Relaxed structures: Zn5S2SeTe2

Films of Zn5S2SeTe2 with (010) faces were cut to different thicknesses. Each has the bulk's composition, and bare surfaces. Indices refer to the conventional cell of the ordered crystal (Imm2). On the tetragonal axes of the simpler crystal in which S and Se aren't told apart, (010) is of the type {100}. The in-plane lattice was held at the bulk's, and all atoms relaxed.

The (010) surface of Zn5S2SeTe2 (Imm2), 4.1 Å film, relaxed in PBE (Quantum ESPRESSO):
20
Lattice="28.6985 0 0 0 4.1158 0 0 0 15.0591" pbc="T T F"
Te 27.238 0 5.797
Te 10.347 0 5.945
Se 22.027 0 6.243
S 15.796 0 6.77
Zn 28.432 2.058 6.821
S 4.614 0 7.151
Zn 11.337 2.058 7.184
Zn 16.817 2.058 7.191
Zn 19.886 0 7.32
Zn 22.871 2.058 7.261
Zn 5.537 2.058 7.739
Zn 8.522 0 7.798
Zn 2.468 0 7.868
Zn 25.686 0 7.875
S 18.963 2.058 7.909
Zn 14.082 0 8.238
S 1.447 2.058 8.289
Se 7.678 2.058 8.817
Te 24.696 2.058 9.114
Te 12.889 2.058 9.262

The (010) surface of Zn5S2SeTe2 (Imm2), 6.2 Å film, relaxed in PBE (Quantum ESPRESSO):
30
Lattice="28.6985 0 0 0 4.1158 0 0 0 17.1181" pbc="T T F"
Te 9.85 0 6.177
Te 27.495 0 6.204
Se 21.291 0 6.364
S 4.281 0 6.507
S 16.103 0 6.52
Zn 5.293 2.058 6.939
Zn 11.238 2.058 6.854
Zn 22.469 2.058 6.883
Zn 0.135 2.058 6.967
Zn 17.102 2.058 6.973
Zn 3.117 0 8.559
Zn 8.611 0 8.559
Zn 14.913 0 8.559
Zn 20.113 0 8.559
Zn 26.206 0 8.559
S 1.813 2.058 8.559
Se 7.137 2.058 8.559
Te 13.223 2.058 8.559
S 18.811 2.058 8.559
Te 24.498 2.058 8.559
Zn 17.102 2.058 10.145
Zn 0.135 2.058 10.151
Zn 5.293 2.058 10.179
Zn 22.469 2.058 10.235
Zn 11.238 2.058 10.264
S 4.281 0 10.611
S 16.103 0 10.598
Se 21.291 0 10.754
Te 9.85 0 10.941
Te 27.495 0 10.914

The (010) surface of Zn5S2SeTe2 (Imm2), 8.2 Å film, relaxed in PBE (Quantum ESPRESSO):
40
Lattice="28.6985 0 0 0 4.1158 0 0 0 19.1772" pbc="T T F"
Te 9.835 0 6.051
Te 27.6 0 6.17
Se 21.22 0 6.321
S 16.154 0 6.488
S 4.227 0 6.571
Zn 11.167 2.058 6.855
Zn 22.365 2.058 6.919
Zn 5.216 2.058 7.067
Zn 17.094 2.058 7.062
Zn 0.114 2.058 7.154
Zn 26.056 0 8.308
Zn 8.534 0 8.358
Zn 14.798 0 8.373
Zn 20.044 0 8.479
Zn 3.033 0 8.569
Se 7.108 2.058 8.601
Te 13.141 2.058 8.551
S 18.773 2.058 8.649
Te 24.4 2.058 8.555
S 1.755 2.058 8.759
S 16.105 0 10.419
S 4.424 0 10.528
Te 10.051 0 10.622
Se 21.458 0 10.577
Te 27.49 0 10.626
Zn 17.382 2.058 10.608
Zn 5.695 2.058 10.698
Zn 0.448 2.058 10.804
Zn 22.884 2.058 10.819
Zn 11.707 2.058 10.869
Zn 14.463 0 12.023
Zn 2.745 0 12.115
Zn 19.566 0 12.11
Zn 8.016 0 12.258
Zn 25.517 0 12.323
S 18.576 2.058 12.606
S 1.805 2.058 12.689
Se 6.871 2.058 12.857
Te 13.251 2.058 13.007
Te 24.184 2.058 13.127
